Magnetic moments of Sm2NiAsP (P63/mmc)

The starting structure is that of Ho2NiAs2 (P63/mmc), with Ho replaced by Sm, and the As on one of its sites replaced by P.

VASP relaxed the atoms and the lattice in PBE, with PBE PAW potentials (P, Ni_pv, As, Sm_3), a 520 eV cutoff, Gaussian smearing of 0.1 eV and 8×8×2 k-points along the computed cell's own vectors. The spins are collinear and spin–orbit coupling is left out, so no moment has an orbital part. An atom's moment is the part within a sphere round it, so the atoms' moments needn't add up to the cell's.

Computing times, on virtual CPUs of a shared Intel Xeon server
Method | k-points | Work | Runs | Total CPU time
PBE (VASP) | 8×8×2 | 1 cell of 10 atoms, relaxed | 7 | 5.3 h
A total includes any relaxation, mostly from another method's geometry, and further runs for band edges, spin states, other properties or references, whose cells and meshes can differ.

The 4f electrons of Sm are frozen in the core, as in Sm³⁺, so no computed moment includes theirs. By Hund's rules the free ion has 0.71 μB, from spin and orbit together, and a crystal's field can lower that. The PBE formation energy is against the pure elements, each relaxed by the same method, and has no fitted corrections. In a test on known compounds, such values lay typically 0.05 eV per atom from measured enthalpies, and over 0.18 in one case of ten. It doesn't show whether the crystal is stable against other compounds.

Property | Method and value
Net spin moment of the 10-atom cell, without the 4f electrons of Sm | PBE gives 0.00 μB
Formation energy | PBE gives −1.267 eV/atom
Volume | PBE gives 21.27 Å³ per atom

In PBE the state given has no atom with a moment of 0.1 μB or more, and no gap or one of under 0.1 eV. Its spins started with sizes of 1.5 μB on Ni. The crystal was first relaxed from a start with parallel spins, and two other patterns of signs were then tried at that geometry. Both ended with much the same moments as the first. An order that wasn't tried may lie lower. The relaxation kept the symmetry of the atoms and their starting spins. Any distortions of under 0.02 Å were then averaged out.

The crystal is hexagonal (P63/mmc). Its 10-atom cell in extended XYZ format, in Å:
10
Lattice="4.1009 0 0 -2.0504 3.5515 0 0 0 14.6072" pbc="T T T"
P 0 0 0
P 0 0 7.304
Ni 0 0 10.955
Ni 0 0 3.652
As 0 2.368 3.652
As 2.05 1.184 10.955
Sm 2.05 1.184 5.657
Sm 0 2.368 12.961
Sm 0 2.368 8.95
Sm 2.05 1.184 1.647

Spin moments in μB, without the 4f electrons of Sm, in the same order of atoms:
PBE: 0.00 0.00 0.00 0.00 0.00 0.00 0.00 0.00 0.00 0.00